Relaxed structures: CuZn3

Films of CuZn3 with (0001) faces were cut to different thicknesses. Each has the bulk's composition, and bare surfaces. The in-plane lattice was held at the bulk's, and all atoms relaxed.

CuZn3 (P63/mmc), relaxed in PBE (Quantum ESPRESSO):
{"group": "P6_3/mmc", "cell": {"a": 5.444, "c": 4.267}, "sites": [["Cu", "2d", "1/3", "2/3", 0.75], ["Zn", "6h", 0.1696, 0.3392, 0.25]]}

The (0001) surface of CuZn3 (P63/mmc), 4.3 Å film, relaxed in PBE (Quantum ESPRESSO):
8
Lattice="5.4448 0 0 -2.7224 4.7153 0 0 0 15.1396" pbc="T T F"
Zn 0 1.573 6.385
Zn -1.36 3.929 6.385
Zn 1.36 3.929 6.385
Cu 2.722 1.572 6.556
Cu 0 3.144 8.584
Zn 1.363 0.787 8.754
Zn 4.082 0.787 8.754
Zn 2.722 3.142 8.754

The (0001) surface of CuZn3 (P63/mmc), 6.4 Å film, relaxed in PBE (Quantum ESPRESSO):
12
Lattice="5.4448 0 0 -2.7224 4.7153 0 0 0 17.2793" pbc="T T F"
Zn 0 1.581 6.278
Zn -1.353 3.925 6.278
Zn 1.353 3.925 6.278
Cu 2.722 1.572 6.476
Zn 1.364 0.787 8.64
Zn 4.081 0.787 8.64
Cu 0 3.144 8.64
Zn 2.722 3.141 8.64
Cu 2.722 1.572 10.804
Zn 0 1.581 11.002
Zn -1.353 3.925 11.002
Zn 1.353 3.925 11.002

The (0001) surface of CuZn3 (P63/mmc), 8.6 Å film, relaxed in PBE (Quantum ESPRESSO):
16
Lattice="5.4448 0 0 -2.7224 4.7153 0 0 0 19.4189" pbc="T T F"
Zn 0 1.584 6.29
Zn -1.35 3.923 6.29
Zn 1.35 3.923 6.29
Cu 2.722 1.572 6.463
Zn 1.369 0.791 8.572
Zn 4.076 0.791 8.572
Zn 2.722 3.134 8.572
Cu 0 3.144 8.664
Zn 0 1.581 10.847
Cu 2.722 1.572 10.755
Zn -1.353 3.925 10.847
Zn 1.353 3.925 10.847
Cu 0 3.144 12.956
Zn 1.372 0.792 13.129
Zn 4.073 0.792 13.129
Zn 2.722 3.131 13.129
